Relaxed structures: SnPtS3Te

In SnPtS3Te, one Te atom in 4 (site 1 of 2) was replaced by P, As or Bi. All runs used one cell of 24 atoms, in which the atoms and the lattice relaxed.

P substituting for Te (site 1 of 2) in SnPtS3Te (Cm), 1 in 4, relaxed in r2SCAN+D3(BJ):
24
Lattice="0.0016 -7.231 0.0001 -1.6052 -3.6152 6.1811 -12.4606 -1.8053 0.1009" pbc="T T T"
P -12.358 -5.421 0.146
S -3.373 -3.611 1.348
S -3.4 -7.234 1.363
S -6.5 -5.413 1.631
S -6.507 -1.818 1.638
S -10.315 -7.213 1.699
S -10.315 -3.628 1.699
Pt -11.665 -9.036 2.487
Pt -11.682 -5.42 2.46
Sn -5.369 -7.232 3.027
Sn -5.325 -3.613 3.036
S -13.049 -10.829 3.267
S -13.05 -7.244 3.267
S -4.181 -9.017 4.429
S -4.195 -5.443 4.43
S -7.278 -10.84 4.726
S -7.299 -7.236 4.732
Te -10.58 -9.038 4.938
Te -10.545 -5.418 4.968
Pt -12.507 -10.795 5.596
Pt -12.507 -7.277 5.597
Sn -6.128 -9.035 6.134
Sn -6.147 -5.425 6.133
Te -1.823 -3.616 6.108

P substituting for Te (site 1 of 2) in SnPtS3Te (Cm), 1 in 4, relaxed in rVV10:
24
Lattice="0.002 -7.4329 -0.0003 -1.6586 -3.7158 6.3179 -12.1755 -1.855 0.2851" pbc="T T T"
P -12.058 -5.571 0.299
S -3.262 -3.711 1.44
S -3.302 -7.437 1.466
S -6.466 -5.556 1.73
S -6.478 -1.878 1.739
S -10.049 -7.419 1.902
S -10.05 -3.722 1.903
Pt -11.417 -9.288 2.705
Pt -11.433 -5.57 2.676
Sn -5.333 -7.434 3.149
Sn -5.255 -3.713 3.171
S -12.805 -11.132 3.507
S -12.805 -7.443 3.508
S -4.099 -9.251 4.593
S -4.118 -5.612 4.595
S -7.264 -11.14 4.888
S -7.299 -7.441 4.899
Te -10.337 -9.291 5.219
Te -10.309 -5.565 5.24
Pt -12.279 -11.096 5.883
Pt -12.275 -7.478 5.885
Te -1.924 -3.717 6.21
Sn -6.091 -9.286 6.338
Sn -6.116 -5.577 6.336

As substituting for Te (site 1 of 2) in SnPtS3Te (Cm), 1 in 4, relaxed in r2SCAN+D3(BJ):
24
Lattice="0.0014 -7.2148 0.0002 -1.6046 -3.6073 6.2018 -12.5314 -1.8017 0.082" pbc="T T T"
As -0.03 -3.607 0.025
S -3.437 -7.219 1.362
S -3.418 -3.603 1.351
S -6.548 -9.025 1.642
S -6.542 -5.405 1.634
S -10.357 -7.194 1.676
S -10.357 -3.623 1.676
Pt -11.702 -9.016 2.478
Pt -11.717 -5.409 2.469
Sn -5.404 -7.216 3.033
Sn -5.376 -3.605 3.039
S -13.082 -10.811 3.271
S -13.083 -7.222 3.271
S -4.222 -9.003 4.435
S -4.237 -5.425 4.436
S -7.321 -10.815 4.741
S -7.334 -7.221 4.744
Te -10.626 -9.017 4.932
Te -10.551 -5.407 4.962
Pt -12.528 -10.794 5.587
Pt -12.528 -7.238 5.587
Sn -6.187 -5.412 6.15
Te -1.797 -3.608 6.142
Sn -6.167 -9.016 6.151

As substituting for Te (site 1 of 2) in SnPtS3Te (Cm), 1 in 4, relaxed in rVV10:
24
Lattice="0.0023 -7.4164 0.0004 -1.6627 -3.7081 6.3441 -12.2131 -1.8503 0.2845" pbc="T T T"
S -3.321 -7.421 1.477
S -3.288 -3.701 1.456
S -6.49 -5.551 1.744
S -6.503 -1.868 1.752
S -10.072 -7.395 1.891
S -10.073 -3.719 1.891
Pt -11.432 -9.266 2.712
Pt -11.445 -5.557 2.7
Sn -5.349 -7.418 3.17
Sn -5.293 -3.705 3.186
S -12.814 -11.115 3.528
S -12.814 -7.417 3.528
S -4.123 -9.238 4.616
S -4.146 -5.592 4.618
S -7.292 -11.116 4.923
S -7.317 -7.426 4.928
Te -10.365 -9.269 5.232
Te -10.278 -5.553 5.249
Pt -12.277 -11.099 5.891
Pt -12.275 -7.433 5.891
Te -1.906 -3.709 6.245
As -1.719 -7.416 6.322
Sn -6.116 -9.267 6.374
Sn -6.141 -5.565 6.371

Bi substituting for Te (site 1 of 2) in SnPtS3Te (Cm), 1 in 4, relaxed in r2SCAN+D3(BJ):
24
Lattice="0.0011 -7.225 0.001 -1.6079 -3.613 6.2436 -12.6421 -1.8059 0.0631" pbc="T T T"
S -3.515 -7.231 1.36
S -3.506 -3.605 1.355
S -6.62 -5.419 1.639
S -6.632 -9.029 1.651
S -10.409 -7.215 1.659
S -10.41 -3.624 1.658
Pt -11.747 -9.032 2.491
Pt -11.742 -5.42 2.493
Sn -5.478 -7.227 3.047
Sn -5.48 -3.609 3.047
S -13.101 -7.211 3.292
S -13.101 -3.628 3.292
S -4.301 -9.026 4.455
S -4.325 -5.422 4.457
S -7.41 -10.824 4.773
S -7.409 -7.238 4.77
Te -10.732 -9.031 4.971
Te -10.492 -5.421 4.987
Pt -12.534 -10.887 5.589
Pt -12.536 -7.177 5.588
Te -1.772 -10.838 6.224
Sn -6.251 -9.032 6.189
Bi -1.862 -7.227 6.194
Sn -6.282 -5.418 6.185

Bi substituting for Te (site 1 of 2) in SnPtS3Te (Cm), 1 in 4, relaxed in rVV10:
24
Lattice="0.0087 -7.4267 0.0069 -1.6596 -3.7173 6.4013 -12.2507 -1.843 0.2788" pbc="T T T"
S -3.368 -7.427 1.5
S -3.351 -3.701 1.483
S -6.571 -9.276 1.77
S -6.559 -5.578 1.764
S -10.038 -7.398 1.882
S -10.046 -3.715 1.875
Pt -11.38 -9.271 2.734
Pt -11.385 -5.558 2.737
Sn -5.396 -7.428 3.206
Sn -5.406 -3.71 3.199
S -12.742 -7.401 3.567
S -12.745 -3.717 3.566
S -4.177 -9.26 4.667
S -4.207 -5.584 4.663
S -7.368 -11.135 4.997
S -7.369 -7.439 4.987
Te -10.371 -9.27 5.281
Te -10.15 -5.561 5.293
Pt -12.182 -11.169 5.917
Pt -12.193 -7.377 5.91
Bi -1.988 -7.437 6.301
Te -1.858 -3.715 6.335
Sn -6.195 -5.57 6.443
Sn -6.174 -9.284 6.45
